Trigonal Sr2AuAs from first principles

Sr2AuAs was derived from Sr2AuP (R-3m) by replacing P by As.

We optimised the atoms and lattice with plane-wave r2SCAN in VASP, keeping the symmetry. For comparison we relaxed it with the hybrid HSE06 (VASP).

Computing times, on virtual CPUs of a shared Intel Xeon server
Method | k-points | One run
r2SCAN (VASP) | 8×8×8 | not given
r2SCAN+D3(BJ) (GPAW) | 8×8×8 | 6.9 min on 4 CPUs
rMS-RPBEl (VASP) | 8×8×8 | not given
M06-SX (VASP) | 4×4×4 | not given
HSE06 (VASP) | 4×4×4 | not given
One run is the wall time to compute the 4-atom cell from scratch, at fixed geometry with those k-points, plus any analysis of its bands, orbitals and charges, which differs between methods. Semilocal runs correct the energies, forces and stresses of M06-SX (VASP) and HSE06 (VASP) for a coarse k-mesh, and a single run's time leaves them out.

A mobility here is the drift mobility that phonons alone allow, with no impurities, defects or alloy disorder; a Hall mobility can be 0.6 to 2 times that. It is from the Boltzmann equation at the r2SCAN geometry, with bands fitted to a separate HSE06 run and spin–orbit coupling added. The phonons and couplings are PBEsol's, as the program for them takes no meta-GGA. The phonons are adjusted to match the speeds of sound and zone-centre vibrations of r2SCAN (VASP), and PBEsol's permittivity is lowered by a rule tuned to measured ones. In tests with r2SCAN the mobility was 0.7 to 1.2 times the highest measured one for the purest crystals (Si, Ge, GaAs and InP). Across 33 crystals this ratio was typically 1.3, as it was with PBEsol, and between 0.8 and 5 in four cases out of five. A change of under about 10% can be numerical. The HSE06 k-mesh is coarse, which can put its gap about 0.05 eV off.

Property | Method and value
Band gap (eV) | r2SCAN gives 0.49, HSE06 gives 0.85
Formation energy (eV/atom) | r2SCAN gives −1.076, HSE06 gives −0.973
Volume per atom (Å³) | r2SCAN gives 32.53, HSE06 gives 33.36
Electron mobility at 300 K (mean over directions), in cm²/(V s) | r2SCAN gives 214

In r2SCAN the valence edge is mainly As p. PBEsol in the program Quantum ESPRESSO disagrees on the band gap, giving 0.00 eV. LDA in the program GPAW has no result, as it relaxes the crystal to another structure. Local-orbital PBEsol+D3 in the program SIESTA has no result, as its cell changes shape by over a third as it relaxes.

At 0 K, r2SCAN finds no imaginary vibration at the zone centre.

{"space_group": "R-3m (No. 166, hexagonal axes)", "abc_angstrom": [4.631, 4.631, 21.015], "angles": [90, 90, 120], "sites": [["As", "3b", 0, 0, 0.5], ["Sr", "6c", 0, 0, 0.2406], ["Au", "3a", 0, 0, 0]]}